Relaxed structures: ZrTi2Sn2Se10

One point defect at a time was put into a sheet of ZrTi2Sn2Se10: Ti vacancy; Se vacancy (next to 1 Sn and 2 Ti); Sn vacancy. The perfect cell has 30 atoms. Its lattice was held, and the atoms relaxed.

A sheet of ZrTi2Sn2Se10, relaxed in PBEsol:
30
Lattice="-16.1214 0.0078 0 0.8382 -7.3198 0 0 0 16.2673" pbc="T T F"
Se -6.807 -6.325 6.518
Se -0.367 -5.613 6.485
Se -3.695 -4.124 6.471
Se -7.226 -2.665 6.518
Se -0.786 -1.954 6.485
Se -4.114 -0.464 6.471
Se -10.421 -4.941 6.698
Se -10.84 -1.281 6.698
Se -13.041 -7.076 6.75
Se -13.46 -3.416 6.75
Ti -2.412 -5.952 7.89
Ti -2.831 -2.293 7.89
Sn -5.898 -4.356 8.113
Zr 0.419 -3.66 8.134
Sn -6.317 -0.696 8.113
Zr 0 0 8.134
Sn -8.966 -6.616 8.154
Sn -9.385 -2.956 8.154
Ti -12.452 -5.019 8.377
Ti -12.871 -1.36 8.377
Se -1.823 -3.896 9.517
Se -2.242 -0.236 9.517
Se -4.443 -6.031 9.569
Se -4.863 -2.371 9.569
Se -8.057 -4.647 9.749
Se -8.477 -0.987 9.749
Se -11.169 -6.848 9.797
Se -14.497 -5.358 9.782
Se -11.588 -3.188 9.797
Se -14.916 -1.699 9.782

A neutral Ti vacancy in a sheet of ZrTi2Sn2Se10, 30-atom cell, spin-polarized, relaxed in r2SCAN (doubtful: the cell, or its vacuum, may be too small for this result):
29
Lattice="-16.3564 0.0059 0 0.8495 -7.4184 0 0 0 16.2673" pbc="T T F"
Se -0.408 -5.67 6.374
Se -3.806 -4.182 6.369
Se -0.833 -1.98 6.364
Se -4.253 -0.471 6.403
Se -6.99 -6.461 6.572
Se -7.415 -2.693 6.571
Se -13.194 -7.096 6.742
Se -10.462 -4.985 6.746
Se -13.55 -3.371 6.869
Se -11.127 -1.296 7.141
Ti -2.43 -5.955 7.744
Ti -2.919 -2.225 7.736
Sn -5.959 -4.433 8.023
Zr -16.321 -0.013 8.029
Zr -15.921 -3.656 8.067
Sn -6.429 -0.729 8.124
Ti -12.699 -5.227 8.184
Sn -9.094 -6.675 8.329
Sn -9.508 -3.01 8.302
Se -1.901 -3.963 9.374
Se -2.307 -0.252 9.372
Se -4.498 -6.128 9.493
Se -4.919 -2.438 9.497
Se -14.783 -5.455 9.668
Se -15.284 -1.742 9.677
Se -7.985 -4.691 9.797
Se -8.544 -1.005 9.867
Se -11.27 -6.254 10.103
Se -11.524 -3.922 10.107

A neutral Ti vacancy in a sheet of ZrTi2Sn2Se10, 30-atom cell, spin-polarized, relaxed in PBEsol (doubtful: the cell, or its vacuum, may be too small for this result):
29
Lattice="-16.1214 0.0078 0 0.8382 -7.3198 0 0 0 16.2673" pbc="T T F"
Se -0.331 -5.588 6.332
Se -3.733 -4.115 6.303
Se -0.762 -1.938 6.321
Se -4.179 -0.444 6.345
Se -6.923 -6.373 6.543
Se -7.338 -2.645 6.538
Se -10.382 -4.942 6.777
Se -12.912 -7.075 6.876
Se -13.292 -3.28 6.96
Se -11.129 -1.299 7.213
Ti -2.341 -5.875 7.678
Ti -2.845 -2.205 7.654
Sn -5.871 -4.363 7.986
Zr -15.671 -3.596 8.041
Zr -16.079 -0.011 8.036
Sn -6.325 -0.706 8.091
Sn -8.98 -6.594 8.345
Ti -12.549 -5.156 8.291
Sn -9.392 -2.979 8.303
Se -1.891 -3.895 9.334
Se -2.302 -0.239 9.342
Se -4.358 -6.018 9.442
Se -4.777 -2.39 9.453
Se -14.627 -5.375 9.709
Se -7.854 -4.635 9.804
Se -15.214 -1.729 9.752
Se -8.398 -1.007 9.864
Se -11.114 -6.198 10.153
Se -11.353 -3.868 10.158

A neutral Se vacancy (next to 1 Sn and 2 Ti) in a sheet of ZrTi2Sn2Se10, 30-atom cell, spin-polarized, relaxed in r2SCAN:
29
Lattice="-16.3564 0.0059 0 0.8495 -7.4184 0 0 0 16.2673" pbc="T T F"
Se -13.538 -7.196 6.378
Se -7.199 -2.7 6.446
Se -6.882 -6.434 6.582
Se -0.492 -5.681 6.613
Se -0.897 -1.99 6.602
Se -10.505 -4.93 6.668
Se -3.702 -4.183 6.676
Se -13.635 -3.448 6.72
Se -10.923 -1.293 6.666
Se -4.125 -0.459 6.694
Ti -12.714 -5.508 7.928
Sn -9.285 -2.947 7.929
Ti -13.209 -1.239 7.92
Sn -9.097 -6.686 8.148
Ti -2.52 -5.836 8.183
Sn -5.928 -4.461 8.155
Zr -15.9 -3.696 8.157
Ti -2.908 -2.197 8.194
Sn -6.334 -0.717 8.15
Zr -0.177 -0.021 8.223
Se -11.372 -6.958 9.546
Se -4.594 -6.168 9.739
Se -14.516 -5.434 9.668
Se -8.264 -4.653 9.701
Se -1.715 -3.959 9.72
Se -5.022 -2.468 9.691
Se -14.948 -1.691 9.67
Se -8.653 -1.051 9.696
Se -2.206 -0.246 9.779

A neutral Se vacancy (next to 1 Sn and 2 Ti) in a sheet of ZrTi2Sn2Se10, 30-atom cell, spin-polarized, relaxed in PBEsol (doubtful):
29
Lattice="-16.1214 0.0078 0 0.8382 -7.3198 0 0 0 16.2673" pbc="T T F"
Se -13.352 -7.09 6.348
Se -7.096 -2.673 6.473
Se -6.765 -6.35 6.57
Se -0.461 -5.606 6.557
Se -13.478 -3.392 6.64
Se -0.886 -1.954 6.564
Se -10.414 -4.852 6.701
Se -3.603 -4.127 6.655
Se -10.825 -1.303 6.705
Se -4.036 -0.471 6.699
Ti -12.611 -5.388 7.899
Ti -13.094 -1.262 7.913
Sn -9.161 -2.901 8.002
Sn -8.948 -6.588 8.146
Ti -2.43 -5.777 8.148
Zr -15.696 -3.649 8.145
Sn -5.818 -4.398 8.179
Ti -2.822 -2.195 8.18
Sn -6.232 -0.702 8.181
Zr -0.171 -0.015 8.204
Se -11.285 -6.853 9.464
Se -14.326 -5.351 9.68
Se -1.687 -3.915 9.73
Se -4.881 -2.419 9.719
Se -14.753 -1.679 9.69
Se -4.452 -6.073 9.754
Se -8.124 -4.589 9.755
Se -8.514 -1.006 9.755
Se -2.148 -0.262 9.786

A neutral Sn vacancy in a sheet of ZrTi2Sn2Se10, 30-atom cell, relaxed in r2SCAN (doubtful: the cell, or its vacuum, may be too small for this result):
29
Lattice="-16.3564 0.0059 0 0.8495 -7.4184 0 0 0 16.2673" pbc="T T F"
Se -0.377 -5.678 6.432
Se -6.892 -6.412 6.512
Se -3.794 -4.161 6.502
Se -0.837 -1.983 6.461
Se -4.221 -0.491 6.506
Se -10.66 -4.894 6.62
Se -11.035 -1.389 6.644
Se -13.156 -7.152 6.687
Se -13.663 -3.438 6.7
Se -7.636 -2.74 7.073
Ti -2.47 -5.941 7.819
Sn -9.257 -6.697 7.871
Ti -2.914 -2.22 7.94
Zr -16.278 0.001 8.033
Zr -15.908 -3.703 8.101
Sn -6.001 -4.455 8.163
Sn -6.446 -0.705 8.177
Ti -12.522 -5.117 8.372
Ti -12.918 -1.57 8.382
Se -1.824 -3.968 9.476
Se -2.209 -0.221 9.452
Se -4.411 -6.14 9.564
Se -4.911 -2.422 9.634
Se -11.341 -6.937 9.726
Se -14.7 -5.453 9.707
Se -11.772 -3.237 9.744
Se -15.128 -1.732 9.713
Se -7.999 -5.331 9.925
Se -8.583 -0.316 9.933

A neutral Sn vacancy in a sheet of ZrTi2Sn2Se10, 30-atom cell, relaxed in PBEsol (doubtful: the cell, or its vacuum, may be too small for this result):
29
Lattice="-16.1214 0.0078 0 0.8382 -7.3198 0 0 0 16.2673" pbc="T T F"
Se -0.299 -5.58 6.309
Se -0.716 -1.976 6.319
Se -4.168 -0.491 6.336
Se -3.783 -4.11 6.397
Se -6.803 -6.299 6.483
Se -12.842 -7.048 6.763
Se -10.578 -4.751 6.811
Se -13.355 -3.391 6.779
Se -10.864 -1.609 6.846
Se -7.832 -2.671 7.436
Ti -2.382 -5.884 7.621
Ti -2.798 -2.155 7.709
Sn -9.095 -6.645 7.924
Zr -15.987 -0.005 7.929
Zr -15.687 -3.671 8.043
Sn -5.927 -4.364 8.142
Sn -6.329 -0.646 8.145
Ti -12.421 -5.075 8.564
Ti -12.77 -1.567 8.55
Se -1.823 -3.897 9.344
Se -2.203 -0.231 9.299
Se -4.224 -5.994 9.458
Se -4.692 -2.334 9.495
Se -14.62 -5.424 9.731
Se -15.026 -1.713 9.712
Se -11.161 -6.858 9.827
Se -7.849 -5.19 9.939
Se -11.769 -3.239 9.992
Se -8.399 -0.268 9.963
